Crystal record: InCuGeS3 (Ama2)

This crystal was derived from YCuSnS3 (Ama2) by replacing Y by In, then replacing Sn by Ge.

How was it computed?
VASP relaxed the cell in r2SCAN, with PBE PAW potentials (S, Cu, Ge_d, In_d), a 500 eV cutoff, Gaussian smearing of 0.02 eV. That geometry also served for the hybrid HSE06 (VASP). A copy was also relaxed with PBEsol (GPAW).

Computing times, on virtual CPUs of a shared Intel Xeon server
Method | k-points | One run
r2SCAN (VASP) | 3×7×7 | not given
r2SCAN (GPAW) | 3×7×7 | 6.2 min on 8 CPUs
PBEsol (GPAW) | 3×7×7 | 2.5 min on 4 CPUs
HSE06 (VASP) | 2×4×4 | not given
One run is the wall time to compute the 12-atom cell from scratch, at fixed geometry with those k-points, plus any analysis of its bands, orbitals and charges, which differs between methods.

A machine-learned potential finds that this structure, once disturbed, distorts and gains at least 11 meV per atom. The formation energy's elemental references include the S8 molecule.

Where are the atoms?
The crystal is orthorhombic (Ama2). Its primitive cell in POSCAR format:
InCuGeS3
1.0
10.451 0 0
0 5.8245 1.9665
0 -5.8245 1.9665
S Cu In Ge
6 2 2 2
Direct
0.25 0.1111 0.929
0.75 0.929 0.1111
0.0663 0.325 0.5987
0.9337 0.5987 0.325
0.4337 0.325 0.5987
0.5663 0.5987 0.325
0.25 0.5289 0.5976
0.75 0.5976 0.5289
0 0.9779 0.9779
0.5 0.9779 0.9779
0.25 0.9582 0.43
0.75 0.43 0.9582

What is known of its stability?
At 0 K, the machine-learned potential PET-OMat-S finds almost no stiffness against one strain.

What does the calculation predict?
Property | r2SCAN | HSE06 | PBEsol
Band gap (eV) | 0.99 | 1.61 | 0.80
Formation energy (eV/atom) | −0.387 | n/a | −0.340
Volume per atom (Å³) | 19.95 | n/a | 19.03
Harmonic-mean electron mass (m_e) | 0.967 | n/a | 0.755

In r2SCAN the gap is direct; the valence edge is mainly Cu d and S p; the conduction edge is mainly In s and S p.